Relaxed structures: TeO3

A uniaxial stress strained TeO3 along [0001]. Positive strain is tensile. The atoms and the rest of the lattice relaxed, so that the only stress is the imposed one.

TeO3 (R-3c), -1.5% uniaxial strain along [0001], relaxed in r2SCAN (VASP):
{"group": "R-3c", "cell": {"a": 4.969, "c": 12.865}, "sites": [["O", "18e", 0, 0.3659, 0.25], ["Te", "6b", 0, 0, 0]]}

TeO3 (R-3c), -1.5% uniaxial strain along [0001], relaxed in PBEsol (VASP):
{"group": "R-3c", "cell": {"a": 4.999, "c": 12.941}, "sites": [["O", "18e", 0, 0.3601, 0.75], ["Te", "6b", 0, 0, 0]]}

TeO3 (R-3c), +1.5% uniaxial strain along [0001], relaxed in r2SCAN (VASP):
{"group": "R-3c", "cell": {"a": 4.904, "c": 13.257}, "sites": [["O", "18e", 0, 0.363, 0.25], ["Te", "6b", 0, 0, 0]]}

TeO3 (R-3c), +1.5% uniaxial strain along [0001], relaxed in PBEsol (VASP):
{"group": "R-3c", "cell": {"a": 4.932, "c": 13.335}, "sites": [["O", "18e", 0, 0.3574, 0.25], ["Te", "6b", 0, 0, 0]]}

TeO3 (R-3c), +3% uniaxial strain along [0001], relaxed in r2SCAN (VASP):
{"group": "R-3c", "cell": {"a": 4.874, "c": 13.453}, "sites": [["O", "18e", 0, 0.3617, 0.25], ["Te", "6b", 0, 0, 0]]}

TeO3 (R-3c), +3% uniaxial strain along [0001], relaxed in PBEsol (VASP):
{"group": "R-3c", "cell": {"a": 4.901, "c": 13.532}, "sites": [["O", "18e", 0, 0.356, 0.75], ["Te", "6b", 0, 0, 0]]}

TeO3 (R-3c), +3% uniaxial strain along [0001], other dimensions held, relaxed in r2SCAN (VASP):
{"group": "R-3c", "cell": {"a": 4.936, "c": 13.453}, "sites": [["O", "18e", 0, 0.3682, 0.25], ["Te", "6b", 0, 0, 0]]}

TeO3 (R-3c), +3% uniaxial strain along [0001], other dimensions held, relaxed in PBEsol (VASP):
{"group": "R-3c", "cell": {"a": 4.965, "c": 13.532}, "sites": [["O", "18e", 0, 0.3626, 0.25], ["Te", "6b", 0, 0, 0]]}
